Computed properties of ZrTa6Nb2 (P-3m1)

ZrTa6Nb2 was derived from TiTa6Nb2 (P-3m1) by replacing Ti by Zr.

Method
We optimised the atoms and lattice with plane-wave r2SCAN in VASP, keeping the symmetry. We then ran the hybrid HSE06 (VASP) on the result. For comparison we relaxed it with PBEsol (VASP) and the machine-learned potential PET-OMat-S.

Computing times, on virtual CPUs of a shared Intel Xeon server
Method | k-points | One run
r2SCAN (VASP) | 8×8×4 | not given
r2SCAN (GPAW) | 8×8×4 | 21 min on 8 CPUs
PBEsol (VASP) | 8×8×4 | not given
SCAN (VASP) | 8×8×4 | not given
SCAN+rVV10 (VASP) | 8×8×4 | not given
HSE06 (VASP) | 8×8×4 | not given
PET-OMat-S | n/a | under 1 s on 1 CPU
One run is the wall time to compute the 9-atom cell from scratch, at fixed geometry with those k-points, plus any analysis of its bands, orbitals and charges, which differs between methods. HSE06 (VASP) takes its exact exchange from every second k-point along each axis.

HSE06 tends to make a metal's bands too wide and its moments too large, so a GGA is often nearer to measurement. The density of states is a broadened average over interpolated bands, and can be 20% or more from the value at the Fermi level itself.

Structure
Trigonal, P-3m1 (No. 164), with a = 4.705 Å, c = 8.701 Å
Zr 1a (0, 0, 0)
Nb 2d (1/3, 2/3, 0.450)
Ta 2c (0, 0, 0.336), 2d (1/3, 2/3, 0.128), 2d (2/3, 1/3, 0.221)

Stability
At 0 K, PET-OMat-S finds no imaginary vibration in a supercell of 72 atoms. In r2SCAN it is unstable against its elements.

Properties
Method | Formation energy (eV/atom) | Volume per atom (Å³) | Bulk modulus (GPa) | Density of states at E_F (states/eV per atom)
r2SCAN | 0.058 | 18.53 | n/a | 1.35
HSE06 | n/a | n/a | n/a | 1.07
PBEsol | 0.048 | 18.02 | n/a | 1.39
PET-OMat-S | 0.053 | 18.75 | 159 | n/a

It has no band gap in r2SCAN. It has none in HSE06 either.